Monoclinic Cd4HgS2TeSe2 from first principles

Cd4HgS2TeSe2 was modelled from Cd4HgS2Se3 (Cm; itself made from CdSe by substitution) by replacing 33.3% of the Se by Te in an ordered pattern.

Structure relaxed by r2SCAN in the program VASP. Also run on that structure: the hybrid HSE06 (VASP). Relaxed separately: PBEsol (VASP).

Computing times, on virtual CPUs of a shared Intel Xeon server
Method | k-points | One run
r2SCAN (VASP) | 6×6×6 | not given
r2SCAN (GPAW) | 6×6×6 | 17 min on 8 CPUs
PBEsol (VASP) | 6×6×6 | not given
TASK (VASP) | 6×6×6 | not given
HSE06 (VASP) | 3×3×3 | not given
M06-SX (VASP) | 3×3×3 | not given
One run is the wall time to compute the 10-atom cell from scratch, at fixed geometry with those k-points, plus any analysis of its bands, orbitals and charges, which differs between methods.

Spin-orbit coupling is left out of the properties listed below, though the crystal holds Hg and Te. The formation energy's elemental references include the S8 molecule.

data_Cd4HgS2TeSe2
_symmetry_space_group_name_H-M 'Cm'
_symmetry_Int_Tables_number 8
_cell_length_a 22.533
_cell_length_b 4.341
_cell_length_c 6.103
_cell_angle_alpha 90
_cell_angle_beta 105.71
_cell_angle_gamma 90
loop_
_atom_site_label
_atom_site_fract_x
_atom_site_fract_y
_atom_site_fract_z
S1 0.895 0 0.1494
S2 0.705 0 0.9516
Te1 0.5002 0 0.7484
Se1 0.2977 0 0.5467
Se2 0.1025 0 0.3544
Cd1 0.9952 0 0.0317
Cd2 0.3942 0 0.3767
Cd3 0.8012 0 0.8009
Cd4 0.6104 0 0.6126
Hg1 0.1985 0 0.1775

At 0 K, the machine-learned potential PET-OMAD-S finds no imaginary vibration in a supercell of 80 atoms. Its r2SCAN energy of mixing from Cd4HgS2Se3 and Cd4HgS2Te3 in the Cm structure is +9 meV/atom.

Band gap (eV): r2SCAN gives 0.50, HSE06 gives 0.98, PBEsol gives 0.05
Formation energy (eV/atom): r2SCAN gives −0.605, PBEsol gives −0.452
Volume per atom (Å³): r2SCAN gives 28.74, PBEsol gives 28.00
Harmonic-mean electron mass (m_e): r2SCAN gives 0.079

In r2SCAN the gap is direct.